Crystal record: Cs2AgAsCl6 (P4/mmm)

Cs2AgAsCl6 was derived from Cs2AgSbCl6 (Fm-3m) by rearranging the Ag and Sb atoms into a pattern of space group P4/mmm, then replacing Sb by As.

Structure relaxed by PBEsol in the program VASP. Relaxed separately: the machine-learned potential PET-MAD-S 1.6.

Computing times, on virtual CPUs of a shared server
Method | k-points | One run
PBEsol (VASP) | 6×6×3 | 2.4 min on 1 CPU
PET-MAD-S 1.6 | n/a | under 1 s on 1 CPU
One run is the wall time to compute the 10-atom cell from scratch, at fixed geometry with those k-points, plus any analysis of its bands, orbitals and charges, which differs between methods.

A machine-learned potential finds that this structure, once disturbed, distorts and gains at least 29 meV per atom. The density of states is a broadened average over interpolated bands, and can be 20% or more from the value at the Fermi level itself.

Property | PBEsol | PET-MAD-S 1.6
Formation energy (eV/atom) | −1.229 | −1.390
Volume per atom (Å³) | 27.49 | 28.68
Bulk modulus (GPa) | 30 | 27
Density of states at E_F (states/eV per atom) | 0.12 | n/a
Shear modulus (GPa) | 15 | 14
Debye temperature from elasticity (K) | 213 | 206
Highest phonon at Γ (cm⁻¹) | 252 | 246

It has no band gap in PBEsol, and the states at the Fermi level are mainly As p, Cl p and Ag d.

At 0 K, PBEsol finds it unstable, with imaginary vibration at the zone centre (down to 80i cm⁻¹).

The crystal is tetragonal (P4/mmm). Its primitive cell in POSCAR format:
Cs2AgAsCl6
1.0
3.5845 0 -3.5845
0 5.0693 0
7.5646 0 7.5646
Cl Ag As Cs
6 1 1 2
Direct
0 0 0.229
0 0 0.7704
0 0.5 0.4997
0 0.5 0.9997
0.5 0 0.4997
0.5 0 0.9997
0 0 0.4997
0 0 0.9997
0.5 0.5 0.7296
0.5 0.5 0.2698